Relaxed structures: NaAgCl2

In NaAgCl2, one Cl atom in 12 (site 3 of 4) was replaced by S, Se or Te. All runs used one cell of 24 atoms, in which the atoms and the lattice relaxed.

NaAgCl2 (P2/m), relaxed in PBE (VASP):
{"group": "P2/m", "cell": {"a": 6.843, "b": 4.019, "c": 9.816, "beta": 90.76}, "sites": [["Ag", "1a", 0, 0, 0], ["Ag", "2n", 0.1687, 0.5, 0.665], ["Cl", "1c", 0, 0, 0.5], ["Cl", "1h", 0.5, 0.5, 0.5], ["Cl", "2m", 0.3314, 0, 0.831], ["Cl", "2n", 0.161, 0.5, 0.1654], ["Na", "1e", 0.5, 0.5, 0], ["Na", "2m", 0.33, 0, 0.3344]]}

S substituting for Cl (site 3 of 4) in NaAgCl2 (P2/m), 1 in 12, relaxed in PBE (VASP):
{"group": "C2/m", "cell": {"a": 13.939, "b": 7.833, "c": 11.71, "beta": 122.94}, "sites": [["Ag", "4i", 0.2495, 0, 0.0013], ["Ag", "8j", 0.0045, 0.2335, 0.3509], ["Cl", "2d", 0, 0.5, 0.5], ["Cl", "4f", 0.25, 0.25, 0.5], ["Cl", "4i", 0.0018, 0, 0.1709], ["Cl", "4i", 0.002, 0.5, 0.1913], ["Cl", "8j", 0.2412, 0.2519, 0.1567], ["Na", "4g", 0, 0.256, 0], ["Na", "4i", 0.2468, 0, 0.6644], ["Na", "4i", 0.2482, 0, 0.3307], ["S", "2c", 0, 0, 0.5]]}

Se substituting for Cl (site 3 of 4) in NaAgCl2 (P2/m), 1 in 12, relaxed in PBE (VASP):
{"group": "C2/m", "cell": {"a": 14.086, "b": 7.844, "c": 11.75, "beta": 122.68}, "sites": [["Ag", "4i", 0.2414, 0, 0.9942], ["Ag", "8j", 0.0068, 0.2415, 0.3462], ["Cl", "2d", 0, 0.5, 0.5], ["Cl", "4f", 0.25, 0.25, 0.5], ["Cl", "4i", 0.0029, 0.5, 0.1892], ["Cl", "4i", 0.0041, 0, 0.1722], ["Cl", "8j", 0.2382, 0.2506, 0.153], ["Na", "4g", 0, 0.2544, 0], ["Na", "4i", 0.2483, 0.5, 0.3311], ["Na", "4i", 0.2497, 0, 0.3311], ["Se", "2c", 0, 0, 0.5]]}

Te substituting for Cl (site 3 of 4) in NaAgCl2 (P2/m), 1 in 12, relaxed in PBE (VASP):
{"group": "C2/m", "cell": {"a": 14.496, "b": 7.845, "c": 11.799, "beta": 122.21}, "sites": [["Ag", "4i", 0.2228, 0, 0.9762], ["Ag", "8j", 0.0156, 0.2499, 0.3452], ["Cl", "2d", 0, 0.5, 0.5], ["Cl", "4f", 0.25, 0.25, 0.5], ["Cl", "4i", 0.0085, 0.5, 0.1898], ["Cl", "4i", 0.0091, 0, 0.1735], ["Cl", "8j", 0.2306, 0.2494, 0.1446], ["Na", "4g", 0, 0.254, 0], ["Na", "4i", 0.2403, 0.5, 0.3222], ["Na", "4i", 0.2477, 0.5, 0.671], ["Te", "2c", 0, 0, 0.5]]}
